Crystal record: SrNi2HfO6 (R-3c)

The starting structure is that of BaB2ZrO6 (R-3c), with B replaced by Ni, Ba replaced by Sr, and Zr replaced by Hf.

VASP relaxed the atoms and the lattice in PBE+U, with PBE PAW potentials (O, Ni_pv, Sr_sv, Hf_pv), a 520 eV cutoff, Gaussian smearing of 0.05 eV, U = 6.2 eV on Ni d and 5×5×5 k-points along the computed cell's own vectors. r2SCAN was run once at that geometry, with no U, from the same starting spins. The spins are collinear and spin–orbit coupling is left out, so no moment has an orbital part. An atom's moment is the part within a sphere round it, so the atoms' moments needn't add up to the cell's. In a test, such moments on V to Ni lay typically 0.2 to 0.4 μB from measured ordered moments. In a test, a search of spin orders like the one below ended with antiparallel spins for three in four known antiferromagnets, and with parallel ones for seven in eight ferromagnets.

Computing times, on virtual CPUs of a shared Intel Xeon server
Method | k-points | Work | Runs | Total CPU time
PBE+U (VASP) | 5×5×5 | 1 cell of 20 atoms, relaxed | 12 | 13 h
r2SCAN (VASP) | 5×5×5 | 1 cell of 20 atoms, fixed geometry | 1 | 55 min
A total includes any relaxation, mostly from another method's geometry, and further runs for band edges, spin states, other properties or references, whose cells and meshes can differ.

A machine-learned potential finds that the relaxed structure, once disturbed, distorts and gains about 19 meV per atom or more. The atoms moved far, or the cell changed much in shape, as it relaxed. So its bonds may not be those of the starting structure. In a metal, r2SCAN tends to overstate moments. The PBE+U formation energy is against the pure elements, each relaxed by the same method but with no U on Ni. It includes the fitted corrections of Wang et al. (2021) that the Materials Project uses: −0.687 eV for each O and −2.541 eV for each Ni. In a test on known compounds, such values lay typically 0.05 eV per atom from measured enthalpies, and over 0.18 in one case of ten. It doesn't show whether the crystal is stable against other compounds.

Property | Method and value
Net spin moment of the 20-atom cell | PBE+U gives 4.00 μB, r2SCAN gives 4.00 μB
Formation energy | PBE+U gives −2.305 eV/atom
Volume | PBE+U gives 14.07 Å³ per atom

In PBE+U the state given has parallel spins, and no gap or one of under 0.1 eV. Its spins started with sizes of 3 μB on Ni. The crystal was first relaxed from a start with parallel spins, and two other patterns of signs were then tried at that geometry. The first state is the one given. The nearest other had antiparallel spins that cancel, and lay 4 meV per atom of Ni above it. So small a difference leaves the true order open. The relaxation kept the symmetry of the atoms and their starting spins. Any distortions of under 0.02 Å were then averaged out.

The crystal is trigonal (R-3c). Its 20-atom cell in extended XYZ format, in Å:
20
Lattice="-2.6088 4.5185 0 2.6088 4.5185 0 -2.6088 -1.5062 -11.9392" pbc="T T T"
O -3.463 3.08 -7.046
O -1.754 6.093 -1.076
O -0.936 4.54 -10.863
O 0.818 4.472 -1.076
O 0.855 4.45 -4.893
O -3.427 3.059 -10.863
O -0.855 1.438 -10.863
O -0.818 1.459 -7.046
O -1.791 6.072 -4.893
O -1.673 3.033 -4.893
O -0.936 4.497 -7.046
O -1.673 2.991 -1.076
Ni 0 6.025 -0.103
Ni -2.609 4.519 -5.867
Ni -2.609 1.506 -11.836
Ni 0 3.012 -6.072
Sr -2.609 4.519 -8.954
Sr 0 3.012 -2.985
Hf 0 0 0
Hf -2.609 1.506 -5.97

Spin moments in μB, in the same order of atoms:
PBE+U: −0.13 −0.13 −0.13 −0.13 −0.13 −0.13 −0.13 −0.13 −0.13 −0.13 −0.13 −0.13 1.45 1.45 1.45 1.45 0.00 0.00 0.03 0.03
r2SCAN: −0.01 −0.01 −0.01 −0.01 −0.01 −0.01 −0.01 −0.01 −0.01 −0.01 −0.01 −0.01 1.01 1.01 1.01 1.01 0.00 0.00 0.01 0.01